Relaxed structures: BeO

A uniaxial stress strained BeO along [100]. Positive strain is tensile. The atoms and the rest of the lattice relaxed, so that the only stress is the imposed one.

BeO (P42/mnm), +1.5% uniaxial strain along [100], relaxed in r2SCAN (our DFT code):
{"group": "Pnnm", "cell": {"a": 4.581, "b": 4.673, "c": 2.677}, "sites": [["Be", "4g", 0.1722, 0.1742, 0], ["O", "4g", 0.1918, 0.8151, 0]]}

BeO (P42/mnm), +1.5% uniaxial strain along [100], relaxed in PBEsol (our DFT code):
{"group": "Pnnm", "cell": {"a": 4.584, "b": 4.677, "c": 2.681}, "sites": [["Be", "4g", 0.1724, 0.1741, 0], ["O", "4g", 0.1918, 0.8153, 0]]}

BeO (P42/mnm), +1.5% uniaxial strain along [100], relaxed in LDA (VASP):
{"group": "Pnnm", "cell": {"a": 4.546, "b": 4.639, "c": 2.66}, "sites": [["Be", "4g", 0.1723, 0.1741, 0], ["O", "4g", 0.1921, 0.8153, 0]]}

BeO (P42/mnm), +1.5% uniaxial strain along [100], relaxed in r2SCAN+D3(BJ) (our DFT code):
{"group": "Pnnm", "cell": {"a": 4.563, "b": 4.656, "c": 2.67}, "sites": [["Be", "4g", 0.1721, 0.1742, 0], ["O", "4g", 0.1923, 0.8152, 0]]}

BeO (P42/mnm), +3% uniaxial strain along [100], relaxed in r2SCAN (our DFT code):
{"group": "Pnnm", "cell": {"a": 4.558, "b": 4.742, "c": 2.671}, "sites": [["Be", "4g", 0.1714, 0.175, 0], ["O", "4g", 0.1943, 0.8184, 0]]}

BeO (P42/mnm), +3% uniaxial strain along [100], relaxed in PBEsol (our DFT code):
{"group": "Pnnm", "cell": {"a": 4.56, "b": 4.746, "c": 2.675}, "sites": [["Be", "4g", 0.1716, 0.1749, 0], ["O", "4g", 0.1945, 0.8188, 0]]}

BeO (P42/mnm), +3% uniaxial strain along [100], relaxed in LDA (VASP):
{"group": "Pnnm", "cell": {"a": 4.521, "b": 4.707, "c": 2.654}, "sites": [["Be", "4g", 0.1715, 0.1748, 0], ["O", "4g", 0.1949, 0.8189, 0]]}

BeO (P42/mnm), +3% uniaxial strain along [100], relaxed in r2SCAN+D3(BJ) (our DFT code):
{"group": "Pnnm", "cell": {"a": 4.54, "b": 4.725, "c": 2.665}, "sites": [["Be", "4g", 0.1712, 0.175, 0], ["O", "4g", 0.195, 0.8187, 0]]}

BeO (P42/mnm), +4.5% uniaxial strain along [100], relaxed in r2SCAN (our DFT code):
{"group": "Pnnm", "cell": {"a": 4.537, "b": 4.811, "c": 2.666}, "sites": [["Be", "4g", 0.1707, 0.1758, 0], ["O", "4g", 0.1964, 0.8211, 0]]}

BeO (P42/mnm), +4.5% uniaxial strain along [100], relaxed in PBEsol (our DFT code):
{"group": "Pnnm", "cell": {"a": 4.538, "b": 4.816, "c": 2.669}, "sites": [["Be", "4g", 0.171, 0.1755, 0], ["O", "4g", 0.1966, 0.8216, 0]]}

BeO (P42/mnm), +4.5% uniaxial strain along [100], relaxed in LDA (VASP):
{"group": "Pnnm", "cell": {"a": 4.499, "b": 4.776, "c": 2.648}, "sites": [["Be", "4g", 0.171, 0.1753, 0], ["O", "4g", 0.1971, 0.8219, 0]]}

BeO (P42/mnm), +4.5% uniaxial strain along [100], relaxed in r2SCAN+D3(BJ) (our DFT code):
{"group": "Pnnm", "cell": {"a": 4.518, "b": 4.794, "c": 2.659}, "sites": [["Be", "4g", 0.1705, 0.1758, 0], ["O", "4g", 0.1972, 0.8215, 0]]}

BeO (P42/mnm), +4.5% uniaxial strain along [100], other dimensions held, relaxed in r2SCAN (our DFT code):
{"group": "Pnnm", "cell": {"a": 4.604, "b": 4.811, "c": 2.683}, "sites": [["Be", "4g", 0.1715, 0.1754, 0], ["O", "4g", 0.1931, 0.8185, 0]]}

BeO (P42/mnm), +4.5% uniaxial strain along [100], other dimensions held, relaxed in PBEsol (our DFT code):
{"group": "Pnnm", "cell": {"a": 4.608, "b": 4.816, "c": 2.687}, "sites": [["Be", "4g", 0.1718, 0.1751, 0], ["O", "4g", 0.1931, 0.8189, 0]]}

BeO (P42/mnm), +4.5% uniaxial strain along [100], other dimensions held, relaxed in LDA (VASP):
{"group": "Pnnm", "cell": {"a": 4.57, "b": 4.776, "c": 2.667}, "sites": [["Be", "4g", 0.1718, 0.1748, 0], ["O", "4g", 0.1935, 0.819, 0]]}

BeO (P42/mnm), +4.5% uniaxial strain along [100], other dimensions held, relaxed in r2SCAN+D3(BJ) (our DFT code):
{"group": "Pnnm", "cell": {"a": 4.587, "b": 4.794, "c": 2.677}, "sites": [["Be", "4g", 0.1714, 0.1753, 0], ["O", "4g", 0.1937, 0.8188, 0]]}
